Relaxed structures: CuGaSe2

In CuGaSe2, a fraction x of the Se atoms was replaced by S. Every composition used one cell of 8 atoms with 4 of these sites, and the atoms and the lattice relaxed.

CuGaSe2 (I-42d), relaxed in MS-B86bl (VASP):
{"group": "I-42d", "cell": {"a": 5.639, "c": 11.181}, "sites": [["Cu", "4a", 0, 0, 0], ["Ga", "4b", 0, 0, 0.5], ["Se", "8d", 0.244, 0.75, 0.125]]}

CuGaSe2 (I-42d), relaxed in LDA (SIESTA):
{"group": "I-42d", "cell": {"a": 5.551, "c": 11.05}, "sites": [["Cu", "4a", 0, 0, 0], ["Ga", "4b", 0, 0, 0.5], ["Se", "8d", 0.2408, 0.75, 0.125]]}

Cu2Ga2Se3S (C2), relaxed in HSE06 (our DFT code):
{"group": "C2", "cell": {"a": 12.259, "b": 5.59, "c": 5.566, "beta": 116.62}, "sites": [["Cu", "4c", 0.1182, 0.8855, 0.8531], ["Ga", "4c", 0.1233, 0.3669, 0.3787], ["S", "2b", 0, 0.1325, 0.5], ["Se", "2a", 0, 0.6206, 0], ["Se", "4c", 0.2498, 0.121, 0.248]]}

Cu2Ga2Se3S (C2), relaxed in r2SCAN+D3(BJ)-ATM (our DFT code):
{"group": "C2", "cell": {"a": 12.186, "b": 5.52, "c": 5.503, "beta": 116.5}, "sites": [["Cu", "4c", 0.1178, 0.886, 0.8517], ["Ga", "4c", 0.1233, 0.3666, 0.3787], ["S", "2b", 0, 0.1269, 0.5], ["Se", "2a", 0, 0.6261, 0], ["Se", "4c", 0.2497, 0.121, 0.2428]]}

Cu2Ga2Se3S (C2), relaxed in MS-B86bl (VASP):
{"group": "C2", "cell": {"a": 12.324, "b": 5.563, "c": 5.558, "beta": 116.43}, "sites": [["Cu", "4c", 0.1179, 0.8855, 0.854], ["Ga", "4c", 0.1233, 0.3668, 0.3785], ["S", "2b", 0, 0.1253, 0.5], ["Se", "2a", 0, 0.6277, 0], ["Se", "4c", 0.25, 0.1213, 0.2412]]}

Cu2Ga2Se3S (C2), relaxed in HSEsol (our DFT code):
{"group": "C2", "cell": {"a": 12.134, "b": 5.516, "c": 5.495, "beta": 116.55}, "sites": [["Cu", "4c", 0.1182, 0.8855, 0.8534], ["Ga", "4c", 0.1233, 0.3669, 0.3788], ["S", "2b", 0, 0.1299, 0.5], ["Se", "2a", 0, 0.6232, 0], ["Se", "4c", 0.2498, 0.1211, 0.2455]]}

CuGaSeS (Cc), relaxed in HSE06 (our DFT code):
{"group": "Cc", "cell": {"a": 7.789, "b": 7.791, "c": 6.634, "beta": 125.46}, "sites": [["Cu", "4a", 0.1358, 0.1394, 0.5004], ["Ga", "4a", 0.1167, 0.3805, 0.9998], ["S", "4a", 0.0001, 0.3791, 0.2495], ["Se", "4a", 0.4974, 0.3761, 0.2503]]}

CuGaSeS (Cc), relaxed in PBEsol+U (VASP):
{"group": "Cc", "cell": {"a": 7.686, "b": 7.688, "c": 6.58, "beta": 125.31}, "sites": [["Cu", "4a", 0.1362, 0.1402, 0.5004], ["Ga", "4a", 0.1163, 0.3808, 0.9998], ["S", "4a", 0.4963, 0.1247, 0.7495], ["Se", "4a", 0.0012, 0.1203, 0.7503]]}

CuGaSeS (Cc), relaxed in r2SCAN+D3(BJ)-ATM (our DFT code):
{"group": "Cc", "cell": {"a": 7.694, "b": 7.696, "c": 6.588, "beta": 125.31}, "sites": [["Cu", "4a", 0.1136, 0.1403, 0.4996], ["Ga", "4a", 0.1337, 0.3806, 0.0002], ["S", "4a", 0.2528, 0.3763, 0.7505], ["Se", "4a", 0.2499, 0.1213, 0.2497]]}

CuGaSeS (Cc), relaxed in MS-B86bl (VASP):
{"group": "Cc", "cell": {"a": 7.769, "b": 7.767, "c": 6.653, "beta": 125.29}, "sites": [["Cu", "4a", 0.1151, 0.1397, 0.4997], ["Ga", "4a", 0.1328, 0.3808, 0], ["S", "4a", 0.2533, 0.3759, 0.751], ["Se", "4a", 0.2488, 0.1207, 0.2493]]}

CuGaSeS (Cc), relaxed in HSEsol (our DFT code):
{"group": "Cc", "cell": {"a": 7.689, "b": 7.691, "c": 6.564, "beta": 125.39}, "sites": [["Cu", "4a", 0.1143, 0.1393, 0.4996], ["Ga", "4a", 0.1333, 0.3806, 0.0002], ["S", "4a", 0.2512, 0.3777, 0.7505], ["Se", "4a", 0.2512, 0.1227, 0.2497]]}

CuGaSeS (Cc), relaxed in LDA (SIESTA):
{"group": "Cc", "cell": {"a": 7.63, "b": 7.629, "c": 6.553, "beta": 125.07}, "sites": [["Cu", "4a", 0.1117, 0.1417, 0.4994], ["Ga", "4a", 0.1349, 0.3814, 0.0004], ["S", "4a", 0.2557, 0.3732, 0.7503], ["Se", "4a", 0.2478, 0.1187, 0.25]]}

Cu2Ga2SeS3 (C2), relaxed in HSE06 (our DFT code):
{"group": "C2", "cell": {"a": 11.957, "b": 5.423, "c": 5.448, "beta": 116.79}, "sites": [["Cu", "4c", 0.132, 0.1354, 0.3683], ["Ga", "4c", 0.1267, 0.6169, 0.8822], ["S", "2a", 0, 0.3767, 0], ["S", "4c", 0.2498, 0.3713, 0.7577], ["Se", "2b", 0, 0.8761, 0.5]]}

Cu2Ga2SeS3 (C2), relaxed in r2SCAN+D3(BJ)-ATM (our DFT code):
{"group": "C2", "cell": {"a": 11.882, "b": 5.358, "c": 5.377, "beta": 116.66}, "sites": [["Cu", "4c", 0.1324, 0.1361, 0.3679], ["Ga", "4c", 0.1267, 0.6164, 0.8824], ["S", "2a", 0, 0.371, 0], ["S", "4c", 0.2498, 0.3714, 0.7518], ["Se", "2b", 0, 0.881, 0.5]]}

Cu2Ga2SeS3 (C2), relaxed in MS-B86bl (VASP):
{"group": "C2", "cell": {"a": 11.983, "b": 5.417, "c": 5.425, "beta": 116.54}, "sites": [["Cu", "4c", 0.1326, 0.1356, 0.3697], ["Ga", "4c", 0.127, 0.617, 0.8832], ["S", "2a", 0, 0.3701, 0], ["S", "4c", 0.2498, 0.3717, 0.7513], ["Se", "2b", 0, 0.8814, 0.5]]}

Cu2Ga2SeS3 (C2), relaxed in HSEsol (our DFT code):
{"group": "C2", "cell": {"a": 11.839, "b": 5.355, "c": 5.377, "beta": 116.72}, "sites": [["Cu", "4c", 0.1319, 0.1355, 0.3684], ["Ga", "4c", 0.1267, 0.6168, 0.8823], ["S", "2a", 0, 0.3739, 0], ["S", "4c", 0.2498, 0.3715, 0.7548], ["Se", "2b", 0, 0.8787, 0.5]]}

CuGaS2 (I-42d), relaxed in MS-B86bl (VASP):
{"group": "I-42d", "cell": {"a": 5.361, "c": 10.547}, "sites": [["Cu", "4a", 0, 0, 0], ["Ga", "4b", 0, 0, 0.5], ["S", "8d", 0.2496, 0.75, 0.125]]}
